Crystal record: Mg2Zn2SnSiO8 (Imm2)

This crystal was modelled from MgZnSiO4 (Imma; itself made from Mg2SnO4 by substitution) by replacing 50% of the Si by Sn in an ordered pattern.

How was it computed?
PBE: plane-wave DFT (VASP), gave the structure
PBE0@PBE: hybrid DFT (GPAW), at the PBE geometry
MACE-MPA-0: machine-learned potential, relaxed for itself

Computing times, on virtual CPUs of a shared server
Method | k-points | One run
PBE (VASP) | 7×7×7 | not given
PBE0@PBE (GPAW) | 4×4×4 | 22 min on 8 CPUs
MACE-MPA-0 | n/a | under 1 s on 1 CPU
One run is the wall time to compute the 14-atom cell from scratch, at fixed geometry with those k-points, plus any analysis of its bands, orbitals and charges, which differs between methods.

What does the calculation predict?
Property | Method and value
Band gap (eV) | PBE gives 1.77, PBE0@PBE gives 4.31
Formation energy (eV/atom) | PBE gives −2.063, MACE-MPA-0 gives −2.211
Volume per atom (Å³) | PBE gives 10.91, MACE-MPA-0 gives 10.99
Bulk modulus (GPa) | MACE-MPA-0 gives 155
Harmonic-mean electron mass (m_e) | PBE gives 0.270

In PBE the gap is nearly direct; the valence edge is mainly O p; the conduction edge is mainly O s, Sn s and Zn s.

What is known of its stability?
At 0 K, MACE-MPA-0 finds no imaginary vibration at the zone centre. Its PBE energy of mixing from MgZnSiO4 and MgZnSnO4 in the Imma structure is +28 meV/atom.

Where are the atoms?
data_Mg2Zn2SnSiO8
_symmetry_space_group_name_H-M 'Imm2'
_symmetry_Int_Tables_number 44
_cell_length_a 5.96
_cell_length_b 6.036
_cell_length_c 8.493
_cell_angle_alpha 90
_cell_angle_beta 90
_cell_angle_gamma 90
loop_
_atom_site_label
_atom_site_fract_x
_atom_site_fract_y
_atom_site_fract_z
O1 0.2689 0 0.5069
O2 0 0.2661 0.2399
O3 0 0.2726 0.7437
O4 0.2645 0 0.0123
Mg1 0 0.2514 0.9995
Sn1 0 0 0.3738
Si1 0.5 0 0.1251
Zn1 0.2491 0 0.7483

Mg has 6 O at 2.04 to 2.19 Å; Zn has 6 O at 2.05 to 2.24 Å; Si has 4 O at 1.70 Å.